Crystal record: Hg4SSeTe2 (P2/m)

Hg4SSeTe2 was derived from Pb4SSeTe2 (P2/m; itself made from PbS by substitution) by replacing Pb by Hg.

Method
PBE: plane-wave DFT (VASP), gave the structure
MACE-MPA-0: machine-learned potential, relaxed for itself

Computing times, on virtual CPUs of a shared server
Method | k-points | One run
PBE (VASP) | 5×8×5 | 4.5 min on 1 CPU
rSCAN (VASP) | 5×8×5 | 4.7 min on 4 CPUs
MACE-MPA-0 | n/a | under 1 s on 1 CPU
One run is the wall time to compute the 8-atom cell from scratch, at fixed geometry with those k-points, plus any analysis of its bands, orbitals and charges, which differs between methods.

A machine-learned potential finds that this structure, once disturbed, distorts and gains at least 139 meV per atom. The density of states is a broadened average over interpolated bands, and can be 20% or more from the value at the Fermi level itself. The formation energy's elemental references include the S8 molecule.

Properties
Formation energy (eV/atom): PBE gives 0.015, MACE-MPA-0 gives −0.017
Volume per atom (Å³): PBE gives 26.03, MACE-MPA-0 gives 26.42
Bulk modulus (GPa): MACE-MPA-0 gives 52
Density of states at E_F (states/eV per atom): PBE gives 0.55

It has no band gap in PBE. With 7×11×7 k-points in place of 5×8×5, PBE gives a density of states at E_F of 0.60 states/eV per atom.

Stability
At 0 K, MACE-MPA-0 finds it unstable, with imaginary vibration at the zone centre (down to 100i cm⁻¹).

Structure
data_Hg4SSeTe2
_symmetry_space_group_name_H-M 'P2/m'
_symmetry_Int_Tables_number 10
_cell_length_a 7.236
_cell_length_b 4.136
_cell_length_c 7.363
_cell_angle_alpha 90
_cell_angle_beta 109.08
_cell_angle_gamma 90
loop_
_atom_site_label
_atom_site_fract_x
_atom_site_fract_y
_atom_site_fract_z
S1 0.5 0 0
Se1 0 0.5 0
Te1 0.5 0.5 0.5
Te2 0 0 0.5
Hg1 0.2479 0 0.2316
Hg2 0.7378 0.5 0.2281